C3Se2 (Cmce)

C3Se2 was derived from C3S2 (Cmce) by replacing S by Se.

Method
The geometry is from r2SCAN+D3(BJ) (VASP, 520 eV cutoff) under symmetry constraints. Single-point runs followed with the hybrid HSE06+D3(BJ) (VASP) and TASK (GPAW). Values from rev-vdW-DF2 (VASP) follow a separate relaxation.

Computing times, on virtual CPUs of a shared Intel Xeon server
Method | k-points | One run
r2SCAN+D3(BJ) (VASP) | 9×9×3 | not given
r2SCAN+D3(BJ) (GPAW) | 9×9×3 | 6.4 min on 8 CPUs
rev-vdW-DF2 (VASP) | 9×9×3 | not given
TASK (GPAW) | 9×9×3 | 6.9 min on 2 CPUs
r2SCAN (VASP) | 9×9×3 | not given
B1WC (VASP) | 5×5×2 | not given
HSE06+D3(BJ) (VASP) | 5×5×2 | not given
One run is the wall time to compute the 10-atom cell from scratch, at fixed geometry with those k-points, plus any analysis of its bands, orbitals and charges, which differs between methods. Semilocal runs correct the energies, forces and stresses of HSE06+D3(BJ) (VASP) for a coarse k-mesh, and a single run's time leaves them out.

The formation energy's elemental references include diamond-cubic C. TASK is a meta-GGA for band gaps, whose exchange depends strongly on the kinetic energy density, with LDA correlation. The HSE06+D3(BJ) k-mesh is coarse, which can put its gap about 0.05 eV off.

Structure
The crystal is orthorhombic (Cmce). Its primitive cell in fractional coordinates:
a, b, c = 4.171, 4.171, 13.206 Å; α, β, γ = 90°, 90°, 81°
C 0 0 0
C 0.5 0.5 0.5
C 0.8323 0.1677 0.0676
C 0.1677 0.8323 0.9324
C 0.6677 0.3323 0.5676
C 0.3323 0.6677 0.4324
Se 0.8894 0.1106 0.6585
Se 0.1106 0.8894 0.3415
Se 0.6106 0.3894 0.1585
Se 0.3894 0.6106 0.8415

Properties
Property | r2SCAN+D3(BJ) | HSE06+D3(BJ) | rev-vdW-DF2 | TASK
Band gap (eV) | 1.48 | 1.90 | 1.14 | 1.85
Formation energy (eV/atom) | 0.811 | n/a | 0.859 | n/a
Volume per atom (Å³) | 22.69 | n/a | 22.33 | n/a
Harmonic-mean electron mass (m_e) | 1.056 | 0.997 | 0.946 | 1.142
Harmonic-mean hole mass (m_e) | 0.62 | 0.60 | 0.53 | 0.76

In r2SCAN+D3(BJ) the gap is indirect; the valence edge is mainly Se p and C p; the conduction edge is mainly Se p and C p.

Stability
In r2SCAN+D3(BJ) it is unstable against its elements.